Orthorhombic LiCuCl2 from first principles

The starting structure is that of CuCl (P6_3mc), with 1/2 of the Cu replaced by Li in one ordered arrangement.

Method
VASP relaxed the cell in PBEsol, with PBE PAW potentials (Li_sv, Cl, Cu), a 520 eV cutoff, Gaussian smearing of 0.02 eV. That geometry also served for the hybrid HSEsol (VASP) and r2SCAN (GPAW). A copy was also relaxed with the machine-learned potential PET-OMAD-S.

Structure
The crystal is orthorhombic (Pmn21). Its primitive cell in fractional coordinates:
a, b, c = 3.806, 6.516, 6.209 Å; α, β, γ = 90°, 90°, 90°
Li 0.5 0.5903 0.125
Li 0 0.4097 0.625
Cl 0.5 0.5819 0.5022
Cl 0.5 0.9308 0.9953
Cl 0 0.0692 0.4953
Cl 0 0.4181 0.0022
Cu 0.5 0.9129 0.6275
Cu 0 0.0871 0.1275

Li has 4 Cl at 2.34 to 2.36 Å; Cu has 4 Cl at 2.29 to 2.31 Å.

Properties
Band gap (eV): PBEsol gives 1.60, HSEsol gives 3.38, r2SCAN gives 2.06
Formation energy (eV/atom): PBEsol gives −1.139, PET-OMAD-S gives −1.131
Volume per atom (Å³): PBEsol gives 19.25, PET-OMAD-S gives 19.18
Mean static permittivity: PBEsol gives 5.5
Bulk modulus (GPa): PET-OMAD-S gives 38
Mean electronic permittivity: PBEsol gives 3.59
Highest TO phonon at Γ (cm⁻¹): PBEsol gives 372, PET-OMAD-S gives 367

In PBEsol the gap is direct; the valence edge is mainly Cu d; the conduction edge is mainly Cu s and Cl s.

Stability
At 0 K, PBEsol finds no imaginary vibration at the zone centre.

Computing times, on virtual CPUs of a shared server
Method | k-points | One run
PBEsol (VASP) | 6×4×4 | not given
r2SCAN (GPAW) | 6×4×4 | 4.6 min on 2 CPUs
HSEsol (VASP) | 4×2×2 | not given
PET-OMAD-S | n/a | under 1 s on 1 CPU
One run is the wall time to compute the 8-atom cell from scratch, at fixed geometry with those k-points, plus any analysis of its bands, orbitals and charges, which differs between methods.